Relaxed structures: HfMo2N3

The Mo and Hf atoms of HfMo2N3 were arranged in different patterns on the sites that they share. All patterns used one cell of 12 atoms with 6 of these sites, and the atoms and the lattice relaxed.

HfMo2N3 (C2/m), C2/m order with 33% unlike pairs, unstable to distortion according to a learned potential, relaxed in PBEsol:
{"group": "C2/m", "cell": {"a": 12.49, "b": 2.919, "c": 7.563, "beta": 115.34}, "sites": [["Hf", "4i", 0.1608, 0, 0.3214], ["Mo", "2b", 0, 0.5, 0], ["Mo", "2c", 0, 0, 0.5], ["Mo", "4i", 0.1661, 0.5, 0.833], ["N", "4i", 0.0325, 0, 0.8094], ["N", "4i", 0.1381, 0.5, 0.5286], ["N", "4i", 0.1974, 0.5, 0.1361]]}

HfMo2N3 (C2/m), C2/m order with 50% unlike pairs, relaxed in PBEsol:
{"group": "C2/m", "cell": {"a": 12.498, "b": 2.932, "c": 7.558, "beta": 115.5}, "sites": [["Hf", "2a", 0, 0, 0], ["Hf", "2d", 0, 0.5, 0.5], ["Mo", "4i", 0.1729, 0, 0.8446], ["Mo", "4i", 0.1731, 0.5, 0.3461], ["N", "4i", 0.0316, 0, 0.3099], ["N", "4i", 0.1382, 0.5, 0.0282], ["N", "4i", 0.1969, 0.5, 0.646]]}
